Relaxed structures: Y3RhPd2Sn3

Films of Y3RhPd2Sn3 with (10-10) faces were cut to different thicknesses. Each has the bulk's composition, and bare surfaces. Indices refer to the conventional cell of the ordered crystal (P-62m). The in-plane lattice was held at the bulk's, and all atoms relaxed.

Y3RhPd2Sn3 (P-62m), relaxed in PBEsol:
{"group": "P-62m", "cell": {"a": 7.503, "c": 3.849}, "sites": [["Pd", "2d", "1/3", "2/3", 0.5], ["Rh", "1a", 0, 0, 0], ["Sn", "3g", 0, 0.2578, 0.5], ["Y", "3f", 0, 0.5966, 0]]}

The (10-10) surface of Y3RhPd2Sn3 (P-62m), 13.0 Å film, relaxed in r2SCAN:
18
Lattice="7.567 0 0 0 3.8909 0 0 0 24.739" pbc="T T F"
Y 2.311 0 6.67
Pd 0.035 1.945 7.103
Sn 4.778 1.945 7.201
Rh 3.777 0 9.093
Y 6.764 0 9.062
Sn 1.864 1.945 9.162
Sn 4.731 1.945 10.776
Pd 7.552 1.945 11.244
Y 2.239 0 11.774
Y 6.023 0 12.965
Pd 3.768 1.945 13.495
Sn 0.948 1.945 13.963
Rh 7.561 0 15.646
Sn 5.647 1.945 15.577
Y 2.981 0 15.677
Sn 0.995 1.945 17.538
Pd 3.818 1.945 17.636
Y 6.094 0 18.069

The (10-10) surface of Y3RhPd2Sn3 (P-62m), 13.0 Å film, relaxed in PBEsol:
18
Lattice="7.5028 0 0 0 3.8494 0 0 0 24.739" pbc="T T F"
Y 2.258 0 6.704
Pd 0.028 1.925 7.139
Sn 4.733 1.925 7.236
Rh 3.755 0 9.119
Y 6.725 0 9.085
Sn 1.848 1.925 9.189
Sn 4.7 1.925 10.789
Pd 7.493 1.925 11.261
Y 2.222 0 11.782
Y 5.974 0 12.957
Pd 3.742 1.925 13.478
Sn 0.949 1.925 13.95
Rh 0.003 0 15.62
Sn 5.6 1.925 15.55
Y 2.974 0 15.654
Sn 0.982 1.925 17.504
Pd 3.779 1.925 17.6
Y 6.009 0 18.035

The (10-10) surface of Y3RhPd2Sn3 (P-62m), 19.5 Å film, relaxed in r2SCAN:
27
Lattice="7.567 0 0 0 3.8909 0 0 0 31.2321" pbc="T T F"
Y 2.314 0 6.637
Pd 0.036 1.945 7.073
Sn 4.779 1.945 7.164
Y 6.768 0 9.034
Rh 3.784 0 9.059
Sn 1.871 1.945 9.132
Sn 4.743 1.945 10.751
Pd 7.557 1.945 11.217
Y 2.252 0 11.743
Y 6.026 0 12.974
Pd 3.775 1.945 13.433
Sn 0.955 1.945 13.936
Y 3.043 0 15.616
Rh 7.56 0 15.616
Sn 5.612 1.945 15.616
Sn 0.955 1.945 17.296
Pd 3.775 1.945 17.799
Y 6.026 0 18.258
Y 2.252 0 19.489
Pd 7.557 1.945 20.015
Sn 4.743 1.945 20.481
Sn 1.871 1.945 22.1
Rh 3.784 0 22.173
Y 6.768 0 22.198
Sn 4.779 1.945 24.068
Pd 0.036 1.945 24.159
Y 2.314 0 24.596

The (10-10) surface of Y3RhPd2Sn3 (P-62m), 19.5 Å film, relaxed in PBEsol:
27
Lattice="7.5028 0 0 0 3.8494 0 0 0 31.2321" pbc="T T F"
Y 2.259 0 6.702
Pd 0.027 1.925 7.138
Sn 4.733 1.925 7.228
Rh 3.76 0 9.115
Y 6.729 0 9.087
Sn 1.853 1.925 9.188
Sn 4.711 1.925 10.792
Pd 7.496 1.925 11.263
Y 2.235 0 11.779
Y 5.974 0 12.99
Pd 3.747 1.925 13.453
Sn 0.953 1.925 13.946
Y 3.025 0 15.616
Rh 7.498 0 15.616
Sn 5.564 1.925 15.616
Sn 0.953 1.925 17.286
Pd 3.747 1.925 17.779
Y 5.974 0 18.242
Y 2.235 0 19.453
Pd 7.496 1.925 19.969
Sn 4.711 1.925 20.44
Sn 1.853 1.925 22.044
Rh 3.76 0 22.117
Y 6.729 0 22.145
Sn 4.733 1.925 24.004
Pd 0.027 1.925 24.094
Y 2.259 0 24.531
